Relaxed structures: HfZr3O8

One point defect at a time was put into HfZr3O8: O vacancy (site 6 of 6); Li interstitial. The perfect cell has 24 atoms. Its lattice was held, and the atoms relaxed.

A neutral O vacancy (site 6 of 6) in HfZr3O8 (Pmm2), 24-atom cell, relaxed in PBEsol (VASP):
23
Lattice="-3.5785 0 -5.1648 3.5785 0 -5.1648 0 -7.1553 0" pbc="T T T"
Zr 0 -5.374 -10.303
Zr 0 -1.781 -10.303
O 0 0 -8.779
O 0 -3.578 -8.733
Hf -1.777 0 -7.745
Hf 1.777 0 -7.745
O -1.713 -5.351 -6.708
O 1.713 -5.351 -6.708
O -1.713 -1.804 -6.708
O 1.713 -1.804 -6.708
O 0 0 -6.202
Zr 0 -5.332 -5.199
Zr 0 -1.823 -5.199
O -1.798 -5.392 -4.117
O 1.798 -5.392 -4.117
O -1.798 -1.763 -4.117
O 1.798 -1.763 -4.117
O 0 -3.578 -3.724
O 0 0 -3.552
Zr -1.769 -3.578 -2.596
Zr 1.769 -3.578 -2.596
O 0 -3.578 -1.061
O 0 0 -1.036

A neutral Li interstitial in HfZr3O8 (Pmm2), 24-atom cell, spin-polarized, relaxed in PBEsol (VASP):
25
Lattice="-3.5785 0 -5.1648 3.5785 0 -5.1648 0 -7.1553 0" pbc="T T T"
O 0.092 -3.505 -8.787
O 0.06 -7.101 -8.713
Li 0.064 -1.775 -7.836
Hf -1.752 -6.975 -7.695
O -1.673 -1.709 -6.844
O 1.79 -1.705 -6.841
O 1.821 -5.351 -6.536
O -1.69 -5.294 -6.533
O 0.028 -7.072 -6.198
O 0.088 -3.506 -6.239
Zr 0.072 -5.287 -5.16
Zr -3.506 -5.263 -5.084
Zr 0.09 -1.708 -5.123
O 1.938 -1.718 -4.221
O -1.774 -1.604 -4.221
O -1.714 -5.356 -4.002
O 1.861 -5.324 -3.999
O 0.042 -3.367 -3.71
O 0.105 -0.002 -3.624
Hf -1.643 -7.023 -2.589
Zr 1.762 -3.621 -2.588
Zr -1.647 -3.664 -2.542
O 0.074 -7.045 -1.081
O 0.059 -3.507 -1.081
Zr 0.088 -1.69 -0.131
